Relaxed structures: Ta2V2C3

Films of Ta2V2C3 with (001) faces were cut to different thicknesses. Each has the bulk's composition, and bare surfaces. Indices refer to the conventional cell of the ordered crystal (C2/m). The in-plane lattice was held at the bulk's, and all atoms relaxed.

Ta2V2C3 (C2/m), relaxed in PBEsol:
{"group": "C2/m", "cell": {"a": 10.253, "b": 3.046, "c": 5.17, "beta": 105.78}, "sites": [["C", "2a", 0, 0, 0], ["C", "4i", 0.248, 0, 0.7465], ["Ta", "4i", 0.1174, 0.5, 0.8577], ["V", "4i", 0.1458, 0, 0.3528]]}

The (001) surface of Ta2V2C3 (C2/m), 5.0 Å film, relaxed in r2SCAN:
7
Lattice="3.0632 -0.0003 0 -1.5312 5.1569 0 0 0 16.5163" pbc="T T F"
V 1.53 2.716 6.63
C -0.002 1.467 6.858
Ta 1.53 0.008 7.545
C 1.53 3.748 8.258
Ta -0.001 2.332 8.971
C 1.53 0.873 9.658
V 1.531 4.78 9.886

The (001) surface of Ta2V2C3 (C2/m), 5.0 Å film, relaxed in PBEsol:
7
Lattice="3.0456 -0.0003 0 -1.5224 5.1268 0 0 0 16.5163" pbc="T T F"
V 1.521 2.699 6.63
C -0.002 1.457 6.86
Ta 1.521 0.007 7.558
C 1.522 3.726 8.258
Ta -0.001 2.319 8.958
C 1.522 0.87 9.656
V 1.522 4.754 9.886

The (001) surface of Ta2V2C3 (C2/m), 10.0 Å film, relaxed in r2SCAN:
14
Lattice="3.0632 -0.0003 0 -1.5312 5.1569 0 0 0 21.4958" pbc="T T F"
V 1.53 2.787 6.628
C -0.001 1.548 6.9
Ta 1.53 0.108 7.575
C 1.531 3.789 8.242
Ta 0 2.426 9.074
C 1.53 0.895 9.528
V 1.528 4.787 9.997
V 1.531 1.302 11.499
C -0.003 0.037 11.968
Ta -0.004 3.663 12.422
C 1.528 2.3 13.254
Ta -0.003 0.824 13.921
C -0.003 4.541 14.596
V 1.53 3.301 14.868

The (001) surface of Ta2V2C3 (C2/m), 10.0 Å film, relaxed in PBEsol:
14
Lattice="3.0456 -0.0003 0 -1.5224 5.1268 0 0 0 21.4958" pbc="T T F"
V 1.521 2.764 6.637
C -0.002 1.531 6.909
Ta 1.521 0.093 7.589
C 1.522 3.761 8.256
Ta 0 2.393 9.06
C 1.521 0.879 9.535
V 1.52 4.752 10.001
V 1.522 1.3 11.494
C -0.002 0.047 11.961
Ta -0.004 3.66 12.436
C 1.52 2.291 13.239
Ta -0.003 0.833 13.907
C -0.002 4.522 14.587
V 1.521 3.288 14.859

The (001) surface of Ta2V2C3 (C2/m), 14.9 Å film, relaxed in r2SCAN:
21
Lattice="3.0632 -0.0003 0 -1.5312 5.1569 0 0 0 26.4754" pbc="T T F"
V 1.528 2.829 6.606
C -0.003 1.585 6.902
Ta 1.528 0.129 7.562
C 1.529 3.815 8.239
Ta -0.002 2.441 9.048
C 1.528 0.923 9.513
V 1.528 4.819 9.994
V 1.529 1.337 11.491
C -0.003 0.098 11.972
Ta -0.003 3.743 12.514
C 1.529 2.34 13.238
Ta -0.002 0.937 13.961
C -0.002 4.582 14.503
V 1.529 3.343 14.984
V -0.001 5.017 16.481
C 1.529 3.757 16.963
Ta -0.003 2.239 17.427
C 1.528 0.865 18.237
Ta 1.529 4.551 18.913
C -0.003 3.095 19.573
V 1.529 1.851 19.869

The (001) surface of Ta2V2C3 (C2/m), 14.9 Å film, relaxed in PBEsol:
21
Lattice="3.0456 -0.0003 0 -1.5224 5.1268 0 0 0 26.4754" pbc="T T F"
V 1.52 2.785 6.629
C -0.003 1.548 6.921
Ta 1.52 0.097 7.589
C 1.52 3.77 8.264
Ta -0.002 2.394 9.047
C 1.52 0.891 9.533
V 1.519 4.766 10.011
V 1.52 1.327 11.496
C -0.003 0.097 11.975
Ta -0.003 3.724 12.521
C 1.52 2.326 13.238
Ta -0.003 0.929 13.955
C -0.002 4.556 14.501
V 1.52 3.326 14.98
V -0.002 5.013 16.465
C 1.52 3.762 16.943
Ta -0.003 2.259 17.428
C 1.52 0.882 18.212
Ta 1.52 4.556 18.886
C -0.003 3.105 19.554
V 1.52 1.868 19.847
